Relaxed structures: CaNbRh2

The outermost plane of Ca on both faces of a (110) film of CaNbRh2 was replaced by Li, Sr or Eu. The film has 16 atoms in its cell. They relaxed, at the in-plane lattice that an earlier step gave it.

A (110) film of CaNbRh2, about 9 Å thick (on the ordered crystal's own axes), relaxed in PBEsol (VASP):
16
Lattice="7.2491 0 0 0 4.4368 0 0 0 19.6546" pbc="T T F"
Ca 0 2.218 5.984
Nb 3.625 2.218 6.531
Rh 2.205 0 6.648
Rh 5.044 0 6.648
Ca 0 0 8.613
Nb 3.625 0 8.724
Rh 2.157 2.218 8.682
Rh 5.092 2.218 8.682
Nb 3.625 2.218 10.93
Rh 2.157 0 10.972
Rh 5.092 0 10.972
Ca 0 2.218 11.041
Rh 2.205 2.218 13.006
Rh 5.044 2.218 13.006
Nb 3.625 0 13.124
Ca 0 0 13.67

A (110) film of CaNbRh2, about 9 Å thick (on the ordered crystal's own axes), relaxed in LDA (our DFT code):
16
Lattice="7.2491 0 0 0 4.4368 0 0 0 19.6546" pbc="T T F"
Ca 0 2.218 6.108
Nb 3.625 2.218 6.582
Rh 2.207 0 6.707
Rh 5.042 0 6.707
Ca 0 0 8.647
Nb 3.625 0 8.741
Rh 2.156 2.218 8.699
Rh 5.094 2.218 8.699
Nb 3.625 2.218 10.913
Rh 2.156 0 10.955
Rh 5.094 0 10.955
Ca 0 2.218 11.007
Rh 2.207 2.218 12.948
Rh 5.042 2.218 12.948
Nb 3.625 0 13.072
Ca 0 0 13.547

A (110) film of CaNbRh2, about 9 Å thick (on the ordered crystal's own axes), relaxed in r2SCAN (our DFT code):
16
Lattice="7.2491 0 0 0 4.4368 0 0 0 19.6546" pbc="T T F"
Ca 0 2.218 5.898
Nb 3.625 2.218 6.475
Rh 2.203 0 6.611
Rh 5.046 0 6.611
Ca 0 0 8.589
Nb 3.625 0 8.708
Rh 2.16 2.218 8.666
Rh 5.089 2.218 8.666
Nb 3.625 2.218 10.947
Rh 2.16 0 10.988
Rh 5.089 0 10.988
Ca 0 2.218 11.066
Rh 2.203 2.218 13.043
Rh 5.046 2.218 13.043
Nb 3.625 0 13.18
Ca 0 0 13.757

A (110) film of CaNbRh2, about 9 Å thick (on the ordered crystal's own axes), with Li for the outermost Ca, relaxed in PBEsol (VASP):
16
Lattice="7.2491 0 0 0 4.4368 0 0 0 20.672" pbc="T T F"
Li 0 2.218 6.786
Nb 3.625 2.218 7.081
Rh 2.227 0 7.17
Rh 5.022 0 7.17
Ca 0 0 9.072
Nb 3.625 0 9.236
Rh 2.145 2.218 9.192
Rh 5.104 2.218 9.192
Nb 3.625 2.218 11.436
Rh 2.145 0 11.48
Rh 5.104 0 11.48
Ca 0 2.218 11.6
Rh 2.227 2.218 13.502
Rh 5.022 2.218 13.502
Nb 3.625 0 13.591
Li 0 0 13.886

A (110) film of CaNbRh2, about 9 Å thick (on the ordered crystal's own axes), with Li for the outermost Ca, relaxed in LDA (our DFT code):
16
Lattice="7.2491 0 0 0 4.4368 0 0 0 20.672" pbc="T T F"
Li 0 2.218 6.882
Nb 3.625 2.218 7.131
Rh 2.234 0 7.234
Rh 5.015 0 7.234
Ca 0 0 9.096
Rh 2.142 2.218 9.206
Rh 5.107 2.218 9.206
Nb 3.625 0 9.259
Nb 3.625 2.218 11.413
Rh 2.142 0 11.466
Rh 5.107 0 11.466
Ca 0 2.218 11.576
Rh 2.234 2.218 13.438
Rh 5.015 2.218 13.438
Nb 3.625 0 13.541
Li 0 0 13.79

A (110) film of CaNbRh2, about 9 Å thick (on the ordered crystal's own axes), with Li for the outermost Ca, relaxed in r2SCAN (our DFT code):
16
Lattice="7.2491 0 0 0 4.4368 0 0 0 20.672" pbc="T T F"
Li 0 2.218 6.7
Nb 3.625 2.218 7.031
Rh 2.222 0 7.135
Rh 5.027 0 7.135
Ca 0 0 9.048
Nb 3.625 0 9.22
Rh 2.149 2.218 9.179
Rh 5.1 2.218 9.179
Rh 2.149 0 11.493
Rh 5.1 0 11.493
Nb 3.625 2.218 11.452
Ca 0 2.218 11.624
Rh 2.222 2.218 13.538
Rh 5.027 2.218 13.538
Nb 3.625 0 13.641
Li 0 0 13.972

A (110) film of CaNbRh2, about 9 Å thick (on the ordered crystal's own axes), with Sr for the outermost Ca, relaxed in PBEsol (VASP):
16
Lattice="7.2491 0 0 0 4.4368 0 0 0 20.672" pbc="T T F"
Sr 0 2.218 6.265
Rh 2.22 0 7.144
Rh 5.029 0 7.144
Nb 3.625 2.218 7.052
Ca 0 0 9.101
Nb 3.625 0 9.24
Rh 2.154 2.218 9.199
Rh 5.095 2.218 9.199
Nb 3.625 2.218 11.432
Rh 2.154 0 11.473
Rh 5.095 0 11.473
Ca 0 2.218 11.572
Rh 2.22 2.218 13.528
Rh 5.029 2.218 13.528
Nb 3.625 0 13.62
Sr 0 0 14.407

A (110) film of CaNbRh2, about 9 Å thick (on the ordered crystal's own axes), with Sr for the outermost Ca, relaxed in LDA (our DFT code):
16
Lattice="7.2491 0 0 0 4.4368 0 0 0 20.672" pbc="T T F"
Sr 0 2.218 6.39
Nb 3.625 2.218 7.102
Rh 2.223 0 7.2
Rh 5.026 0 7.2
Ca 0 0 9.134
Rh 2.154 2.218 9.217
Rh 5.095 2.218 9.217
Nb 3.625 0 9.256
Nb 3.625 2.218 11.416
Rh 2.154 0 11.455
Rh 5.095 0 11.455
Ca 0 2.218 11.538
Rh 2.223 2.218 13.472
Rh 5.026 2.218 13.472
Nb 3.625 0 13.57
Sr 0 0 14.282

A (110) film of CaNbRh2, about 9 Å thick (on the ordered crystal's own axes), with Sr for the outermost Ca, relaxed in r2SCAN (our DFT code):
16
Lattice="7.2491 0 0 0 4.4368 0 0 0 20.672" pbc="T T F"
Sr 0 2.218 6.164
Nb 3.625 2.218 6.999
Rh 2.217 0 7.107
Rh 5.033 0 7.107
Ca 0 0 9.075
Nb 3.625 0 9.224
Rh 2.158 2.218 9.184
Rh 5.091 2.218 9.184
Nb 3.625 2.218 11.448
Rh 2.158 0 11.488
Rh 5.091 0 11.488
Ca 0 2.218 11.597
Rh 2.217 2.218 13.565
Rh 5.033 2.218 13.565
Nb 3.625 0 13.673
Sr 0 0 14.508
